Relaxed structures: Al12As9SbP2

One point defect at a time was put into Al12As9SbP2: Al vacancy (site 6 of 9); As vacancy (site 1 of 6). The perfect cell has 24 atoms. Its lattice was held, and the atoms relaxed.

A neutral Al vacancy (site 6 of 9) in Al12As9SbP2 (Pm), 24-atom cell, spin-polarized, relaxed in PBE:
23
Lattice="0.0084 -7.0142 0 0 0 8.1117 -9.922 0 0" pbc="T T T"
Al -6.565 -5.945 0
As -9.072 -5.83 0
Al -0.081 -3.484 0
As -2.558 -3.415 0
As -5.58 -1.194 0
Al -6.668 -2.394 1.849
As -5.779 -4.69 2.005
As -9.153 -2.334 2.032
As -2.465 -0.013 1.987
Al -9.905 -6.967 2.068
Al -3.272 -4.649 2.058
P -9.116 -5.812 4.056
Al -6.721 -5.724 4.056
Al -0.043 -3.567 4.056
P -2.451 -3.531 4.056
Sb -5.798 -1.188 4.056
Al -3.137 -1.224 4.056
Al -9.905 -6.967 6.044
As -5.779 -4.69 6.106
Al -3.272 -4.649 6.054
As -9.153 -2.334 6.08
As -2.465 -0.013 6.125
Al -6.668 -2.394 6.262

A neutral As vacancy (site 1 of 6) in Al12As9SbP2 (Pm), 24-atom cell, spin-polarized, relaxed in PBE:
23
Lattice="0.0084 -7.0142 0 0 0 8.1117 -9.922 0 0" pbc="T T T"
As -9.031 -5.873 0.047
Al -3.248 -1.203 0.023
As -2.248 -3.484 0.1
Al -9.551 -3.388 0.275
Al -7.121 -2.521 1.62
As -2.43 -6.985 2.042
As -5.81 -4.649 1.969
Al -9.864 -6.978 2.137
Al -3.288 -4.613 2.076
Sb -5.988 -1.258 3.782
Al -6.676 -5.73 4.03
Al -3.291 -1.214 4.009
P -9.104 -5.748 4.086
P -2.501 -3.499 4.083
Al -0.13 -3.55 4.232
Al -9.905 -6.947 6.067
As -5.731 -4.692 6.096
Al -3.214 -4.627 6.124
Al -6.625 -2.388 6.058
As -9.104 -2.305 6.133
As -2.488 -0.001 6.063
As -5.76 -1.245 8.046
Al -6.545 -5.933 8.096
